Computed properties of InBSb2 (R3m)

The starting structure is that of InAs (F-43m), with half of the In replaced by B and As replaced by Sb in one ordered arrangement.

How was it computed?
We optimised the atoms and lattice with plane-wave PBEsol in VASP, keeping the symmetry. We then ran LAK (VASP) on the result. For comparison we relaxed it with the machine-learned potential PET-OMat-S.

Computing times, on virtual CPUs of a shared server
Method | k-points | One run
PBEsol (VASP) | 10×10×10 | 1.9 min on 1 CPU
LAK (VASP) | 10×10×10 | 9 min on 1 CPU
PET-OMat-S | n/a | under 1 s on 1 CPU
One run is the wall time to compute the 4-atom cell from scratch, at fixed geometry with those k-points, plus any analysis of its bands, orbitals and charges, which differs between methods.

A machine-learned potential finds that this structure, once disturbed, distorts and gains at least 92 meV per atom. The density of states is a broadened average over interpolated bands, and can be 20% or more from the value at the Fermi level itself. The Fermi velocity is from interpolated bands, which at times puts it 10 to 20% too low.

Where are the atoms?
The crystal is trigonal (R3m). Its primitive cell in fractional coordinates:
a, b, c = 4.08, 4.08, 7.475 Å; α, β, γ = 90°, 105.84°, 120°
B 0.248 0.124 0.372
In 0.2403 0.6202 0.8605
Sb 0.0348 0.0174 0.0523
Sb 0.9769 0.4884 0.4653

What does the calculation predict?
Property | PBEsol | PET-OMat-S | LAK
Formation energy (eV/atom) | 0.445 | 0.423 | n/a
Volume per atom (Å³) | 25.57 | 25.96 | n/a
Bulk modulus (GPa) | n/a | 46 | n/a
Density of states at E_F (states/eV per atom) | 0.22 | n/a | 0.16
Mean Fermi velocity (10⁵ m/s) | 4.7 | n/a | 4.2

It has no band gap in PBEsol. With 14×14×14 k-points in place of 10×10×10, PBEsol gives a mean Fermi velocity of 4.3 × 10⁵ m/s.

What is known of its stability?
At 0 K, PET-OMat-S finds a vibration that is very soft or unstable. In PBEsol it is unstable against its elements.